Computed properties of LaSc2O4 (Cmcm)

The starting structure is a calculated one from the Alexandria database (agm003452777).

Method
r2SCAN: meta-GGA DFT (our DFT code), gave the structure
HSE06: hybrid DFT (our DFT code), relaxed for itself
PBEsol: plane-wave DFT (our DFT code), relaxed for itself

Computing times, on virtual CPUs of a shared AMD EPYC server
Method | k-points | One run
r2SCAN (our DFT code) | 10×10×3 | 1.8 min on 1 CPU
PBEsol (our DFT code) | 10×10×3 | 80 s on 1 CPU
r2SCAN-L (VASP) | 10×10×3 | not given
r2SCAN (our DFT code, second run) | 10×10×3 | 3.2 min on 2 CPUs
HSE06 (our DFT code) | 10×10×3 | 2.7 min on 8 CPUs
One run is the wall time to compute the 14-atom cell from scratch, at fixed geometry with those k-points, plus any analysis of its bands, orbitals and charges, which differs between methods.

HSE06 tends to make a metal's bands too wide and its moments too large, so a GGA is often nearer to measurement. The density of states is a broadened average over interpolated bands, and can be 20% or more from the value at the Fermi level itself.

Structure
The crystal is orthorhombic (Cmcm). Its primitive cell in fractional coordinates:
a, b, c = 5.474, 5.474, 10.583 Å; α, β, γ = 90°, 90°, 145.81°
O 0 0 0
O 0 0 0.5
O 0.5578 0.4422 0.25
O 0.4422 0.5578 0.75
O 0.7322 0.2678 0.6072
O 0.2678 0.7322 0.3928
O 0.2678 0.7322 0.1072
O 0.7322 0.2678 0.8928
Sc 0.6316 0.3684 0.0666
Sc 0.3684 0.6316 0.9334
Sc 0.3684 0.6316 0.5666
Sc 0.6316 0.3684 0.4334
La 0.8832 0.1168 0.25
La 0.1168 0.8832 0.75

Stability
At 0 K, PBEsol finds no imaginary vibration at the zone centre.

Properties
Property | Method and value
Formation energy (eV/atom) | r2SCAN gives −3.604, HSE06 gives −3.436, PBEsol gives −3.416
Volume per atom (Å³) | r2SCAN gives 12.73, HSE06 gives 12.64, PBEsol gives 12.45
Bulk modulus (GPa) | r2SCAN gives 170, PBEsol gives 171
Density of states within 0.4 eV of E_F (states/eV per atom) | r2SCAN gives 0.26, HSE06 gives 0.14, PBEsol gives 0.28
Shear modulus (GPa) | r2SCAN gives 89, PBEsol gives 88

It has no band gap in r2SCAN. It has none in HSE06 either. The machine-learned potential SevenNet-0 disagrees on the shear modulus, giving 54 GPa.